Relaxed structures: ScVO4

In ScVO4, one V atom in 8 was replaced by Al, Ga or Se. All runs used one cell of 48 atoms, in which the atoms and the lattice relaxed.

Al substituting for V in ScVO4 (I41/a), 1 in 8, spin-polarized, relaxed in r2SCAN:
{"group": "I-4", "cell": {"a": 6.87, "c": 21.201}, "sites": [["Al", "2a", 0, 0, 0], ["O", "8g", 0.0359, 0.7993, 0.6663], ["O", "8g", 0.0375, 0.8007, 0.1669], ["O", "8g", 0.0378, 0.2984, 0.9158], ["O", "8g", 0.0472, 0.7114, 0.7914], ["O", "8g", 0.0475, 0.7105, 0.2917], ["O", "8g", 0.0475, 0.2984, 0.4165], ["O", "8g", 0.0527, 0.2098, 0.5415], ["O", "8g", 0.0578, 0.2203, 0.0404], ["Sc", "4e", 0, 0, 0.2504], ["Sc", "4f", 0, 0.5, 0.0004], ["Sc", "8g", 0.2447, 0.2517, 0.124], ["V", "2b", 0, 0, 0.5], ["V", "2c", 0, 0.5, 0.25], ["V", "2d", 0, 0.5, 0.75], ["V", "8g", 0.2461, 0.2515, 0.8734]]}

Al substituting for V in ScVO4 (I41/a), 1 in 8, spin-polarized, relaxed in PBEsol:
{"group": "I-4", "cell": {"a": 6.851, "c": 21.034}, "sites": [["Al", "2a", 0, 0, 0], ["O", "8g", 0.0364, 0.7987, 0.6665], ["O", "8g", 0.0376, 0.2988, 0.9168], ["O", "8g", 0.0382, 0.8007, 0.1676], ["O", "8g", 0.0439, 0.2961, 0.4166], ["O", "8g", 0.0481, 0.7118, 0.7918], ["O", "8g", 0.0488, 0.711, 0.2921], ["O", "8g", 0.0524, 0.2109, 0.5417], ["O", "8g", 0.0541, 0.2214, 0.0421], ["Sc", "4e", 0, 0, 0.2508], ["Sc", "4f", 0, 0.5, 0.0017], ["Sc", "8g", 0.2436, 0.2504, 0.1237], ["V", "2b", 0, 0, 0.5], ["V", "2c", 0, 0.5, 0.25], ["V", "2d", 0, 0.5, 0.75], ["V", "8g", 0.2464, 0.2508, 0.8739]]}

Al substituting for V in ScVO4 (I41/a), 1 in 8, spin-polarized, relaxed in r2SCAN+rVV10:
{"group": "I-4", "cell": {"a": 6.855, "c": 21.111}, "sites": [["Al", "2a", 0, 0, 0], ["O", "8g", 0.0355, 0.7991, 0.6666], ["O", "8g", 0.0373, 0.8004, 0.1672], ["O", "8g", 0.0376, 0.2983, 0.916], ["O", "8g", 0.0471, 0.7116, 0.7916], ["O", "8g", 0.0472, 0.7108, 0.2919], ["O", "8g", 0.0472, 0.298, 0.4167], ["O", "8g", 0.0524, 0.2102, 0.5417], ["O", "8g", 0.0574, 0.2204, 0.0407], ["Sc", "4e", 0, 0, 0.2505], ["Sc", "4f", 0, 0.5, 0.0004], ["Sc", "8g", 0.2447, 0.2517, 0.1241], ["V", "2b", 0, 0, 0.5], ["V", "2c", 0, 0.5, 0.25], ["V", "2d", 0, 0.5, 0.75], ["V", "8g", 0.2461, 0.2515, 0.8734]]}

Ga substituting for V in ScVO4 (I41/a), 1 in 8, spin-polarized, relaxed in r2SCAN:
{"group": "I-4", "cell": {"a": 6.886, "c": 21.201}, "sites": [["Ga", "2a", 0, 0, 0], ["O", "8g", 0.0365, 0.7986, 0.6666], ["O", "8g", 0.0375, 0.8007, 0.1672], ["O", "8g", 0.0387, 0.2978, 0.9161], ["O", "8g", 0.0468, 0.711, 0.7915], ["O", "8g", 0.0472, 0.2952, 0.4159], ["O", "8g", 0.0479, 0.7104, 0.2916], ["O", "8g", 0.0533, 0.2098, 0.5413], ["O", "8g", 0.058, 0.228, 0.0425], ["Sc", "4e", 0, 0, 0.2505], ["Sc", "4f", 0, 0.5, 0.0008], ["Sc", "8g", 0.2458, 0.2516, 0.1245], ["V", "2b", 0, 0, 0.5], ["V", "2c", 0, 0.5, 0.25], ["V", "2d", 0, 0.5, 0.75], ["V", "8g", 0.2457, 0.251, 0.8733]]}

Ga substituting for V in ScVO4 (I41/a), 1 in 8, spin-polarized, relaxed in PBEsol:
{"group": "I-4", "cell": {"a": 6.865, "c": 21.05}, "sites": [["Ga", "2a", 0, 0, 0], ["O", "8g", 0.0368, 0.7984, 0.6668], ["O", "8g", 0.0379, 0.8008, 0.1678], ["O", "8g", 0.0381, 0.2988, 0.9168], ["O", "8g", 0.0448, 0.2938, 0.4163], ["O", "8g", 0.0477, 0.7116, 0.7918], ["O", "8g", 0.0488, 0.7109, 0.2919], ["O", "8g", 0.0533, 0.2107, 0.5416], ["O", "8g", 0.0556, 0.2284, 0.0438], ["Sc", "4e", 0, 0, 0.2508], ["Sc", "4f", 0, 0.5, 0.0015], ["Sc", "8g", 0.2453, 0.2506, 0.1244], ["V", "2b", 0, 0, 0.5], ["V", "2c", 0, 0.5, 0.25], ["V", "2d", 0, 0.5, 0.75], ["V", "8g", 0.2459, 0.2505, 0.8737]]}

Ga substituting for V in ScVO4 (I41/a), 1 in 8, spin-polarized, relaxed in r2SCAN+rVV10:
{"group": "I-4", "cell": {"a": 6.87, "c": 21.109}, "sites": [["Ga", "2a", 0, 0, 0], ["O", "8g", 0.0363, 0.7983, 0.6668], ["O", "8g", 0.0373, 0.8004, 0.1675], ["O", "8g", 0.0384, 0.2977, 0.9164], ["O", "8g", 0.0466, 0.2946, 0.4161], ["O", "8g", 0.0467, 0.7113, 0.7917], ["O", "8g", 0.0477, 0.7107, 0.2918], ["O", "8g", 0.0532, 0.2102, 0.5415], ["O", "8g", 0.0571, 0.2279, 0.0429], ["Sc", "4e", 0, 0, 0.2505], ["Sc", "4f", 0, 0.5, 0.0009], ["Sc", "8g", 0.246, 0.2514, 0.1246], ["V", "2b", 0, 0, 0.5], ["V", "2c", 0, 0.5, 0.25], ["V", "2d", 0, 0.5, 0.75], ["V", "8g", 0.2458, 0.2509, 0.8733]]}

Se substituting for V in ScVO4 (I41/a), 1 in 8, spin-polarized, relaxed in r2SCAN:
{"group": "I-4", "cell": {"a": 6.869, "c": 21.278}, "sites": [["O", "8g", 0.035, 0.3017, 0.4167], ["O", "8g", 0.0364, 0.7976, 0.1651], ["O", "8g", 0.0386, 0.2022, 0.0402], ["O", "8g", 0.0393, 0.2976, 0.9148], ["O", "8g", 0.0421, 0.8014, 0.667], ["O", "8g", 0.0499, 0.7122, 0.2906], ["O", "8g", 0.0502, 0.7107, 0.7911], ["O", "8g", 0.0554, 0.2212, 0.5418], ["Sc", "4e", 0, 0, 0.2488], ["Sc", "4f", 0, 0.5, 0.5055], ["Sc", "8g", 0.2377, 0.2497, 0.6255], ["Se", "2a", 0, 0, 0], ["V", "2b", 0, 0, 0.5], ["V", "2c", 0, 0.5, 0.25], ["V", "2d", 0, 0.5, 0.75], ["V", "8g", 0.2454, 0.2526, 0.3752]]}

Se substituting for V in ScVO4 (I41/a), 1 in 8, spin-polarized, relaxed in PBEsol:
{"group": "I-4", "cell": {"a": 6.841, "c": 21.146}, "sites": [["O", "8g", 0.0324, 0.3038, 0.4175], ["O", "8g", 0.0355, 0.2997, 0.9159], ["O", "8g", 0.036, 0.7977, 0.1653], ["O", "8g", 0.0391, 0.2049, 0.0408], ["O", "8g", 0.0403, 0.8004, 0.6664], ["O", "8g", 0.0487, 0.2133, 0.542], ["O", "8g", 0.05, 0.7144, 0.2909], ["O", "8g", 0.0505, 0.713, 0.7911], ["Sc", "4e", 0, 0, 0.2493], ["Sc", "4f", 0, 0.5, 0.5048], ["Sc", "8g", 0.2425, 0.2497, 0.6277], ["Se", "2a", 0, 0, 0], ["V", "2b", 0, 0, 0.5], ["V", "2c", 0, 0.5, 0.25], ["V", "2d", 0, 0.5, 0.75], ["V", "8g", 0.2459, 0.2522, 0.376]]}

Se substituting for V in ScVO4 (I41/a), 1 in 8, spin-polarized, relaxed in r2SCAN+rVV10:
{"group": "I-4", "cell": {"a": 6.852, "c": 21.181}, "sites": [["O", "8g", 0.0345, 0.3018, 0.417], ["O", "8g", 0.0362, 0.7973, 0.1653], ["O", "8g", 0.0386, 0.2027, 0.0404], ["O", "8g", 0.0391, 0.2972, 0.915], ["O", "8g", 0.0419, 0.8011, 0.6673], ["O", "8g", 0.0497, 0.7125, 0.2908], ["O", "8g", 0.05, 0.7111, 0.7913], ["O", "8g", 0.0547, 0.2214, 0.542], ["Sc", "4e", 0, 0, 0.2488], ["Sc", "4f", 0, 0.5, 0.5052], ["Sc", "8g", 0.2383, 0.2499, 0.6256], ["Se", "2a", 0, 0, 0], ["V", "2b", 0, 0, 0.5], ["V", "2c", 0, 0.5, 0.25], ["V", "2d", 0, 0.5, 0.75], ["V", "8g", 0.2453, 0.2524, 0.3752]]}
